Relaxed structures: MgPd4Zn3

One point defect at a time was put into MgPd4Zn3: Mg vacancy; Pd-on-Mg antisite; Pd-on-Zn antisite (site 2 of 3). The perfect cell has 32 atoms. Its lattice was held, and the atoms relaxed.

A neutral Mg vacancy in MgPd4Zn3 (P4/mmm), 32-atom cell, relaxed in r2SCAN:
{"group": "I4/mmm", "cell": {"a": 8.236, "c": 13.482}, "sites": [["Mg", "2b", 0, 0, 0.5], ["Mg", "4c", 0, 0.5, 0], ["Pd", "16n", 0, 0.2465, 0.1266], ["Pd", "16n", 0, 0.2502, 0.3719], ["Zn", "4d", 0, 0.5, 0.25], ["Zn", "4e", 0, 0, 0.2498], ["Zn", "8f", 0.25, 0.25, 0.25], ["Zn", "8h", 0.2449, 0.2449, 0]]}

A neutral Mg vacancy in MgPd4Zn3 (P4/mmm), 32-atom cell, relaxed in PBEsol:
{"group": "I4/mmm", "cell": {"a": 8.162, "c": 13.526}, "sites": [["Mg", "2b", 0, 0, 0.5], ["Mg", "4c", 0, 0.5, 0], ["Pd", "16n", 0, 0.2463, 0.1267], ["Pd", "16n", 0, 0.2503, 0.3717], ["Zn", "4d", 0, 0.5, 0.25], ["Zn", "4e", 0, 0, 0.2499], ["Zn", "8f", 0.25, 0.25, 0.25], ["Zn", "8h", 0.2448, 0.2448, 0]]}

A neutral Pd-on-Mg antisite in MgPd4Zn3 (P4/mmm), 32-atom cell, relaxed in r2SCAN:
{"group": "I4/mmm", "cell": {"a": 8.236, "c": 13.482}, "sites": [["Mg", "2b", 0, 0, 0.5], ["Mg", "4c", 0, 0.5, 0], ["Pd", "2a", 0, 0, 0], ["Pd", "16n", 0, 0.25, 0.3736], ["Pd", "16n", 0, 0.2509, 0.1327], ["Zn", "4d", 0, 0.5, 0.25], ["Zn", "4e", 0, 0, 0.2521], ["Zn", "8f", 0.25, 0.25, 0.25], ["Zn", "8h", 0.2411, 0.2411, 0]]}

A neutral Pd-on-Mg antisite in MgPd4Zn3 (P4/mmm), 32-atom cell, relaxed in PBEsol:
{"group": "I4/mmm", "cell": {"a": 8.162, "c": 13.526}, "sites": [["Mg", "2b", 0, 0, 0.5], ["Mg", "4c", 0, 0.5, 0], ["Pd", "2a", 0, 0, 0], ["Pd", "16n", 0, 0.2502, 0.3732], ["Pd", "16n", 0, 0.2503, 0.1325], ["Zn", "4d", 0, 0.5, 0.25], ["Zn", "4e", 0, 0, 0.2522], ["Zn", "8f", 0.25, 0.25, 0.25], ["Zn", "8h", 0.2412, 0.2412, 0]]}

A neutral Pd-on-Zn antisite (site 2 of 3) in MgPd4Zn3 (P4/mmm), 32-atom cell, relaxed in r2SCAN:
{"group": "I4/mmm", "cell": {"a": 8.236, "c": 13.482}, "sites": [["Mg", "8h", 0.2401, 0.2401, 0.5], ["Pd", "2b", 0, 0, 0.5], ["Pd", "16n", 0, 0.2495, 0.1251], ["Pd", "16n", 0, 0.2533, 0.3649], ["Zn", "2a", 0, 0, 0], ["Zn", "4c", 0, 0.5, 0], ["Zn", "4d", 0, 0.5, 0.25], ["Zn", "4e", 0, 0, 0.2483], ["Zn", "8f", 0.25, 0.25, 0.25]]}

A neutral Pd-on-Zn antisite (site 2 of 3) in MgPd4Zn3 (P4/mmm), 32-atom cell, relaxed in PBEsol:
{"group": "I4/mmm", "cell": {"a": 8.162, "c": 13.526}, "sites": [["Mg", "8h", 0.2405, 0.2405, 0.5], ["Pd", "2b", 0, 0, 0.5], ["Pd", "16n", 0, 0.2496, 0.1256], ["Pd", "16n", 0, 0.2527, 0.3652], ["Zn", "2a", 0, 0, 0], ["Zn", "4c", 0, 0.5, 0], ["Zn", "4d", 0, 0.5, 0.25], ["Zn", "4e", 0, 0, 0.2482], ["Zn", "8f", 0.25, 0.25, 0.25]]}
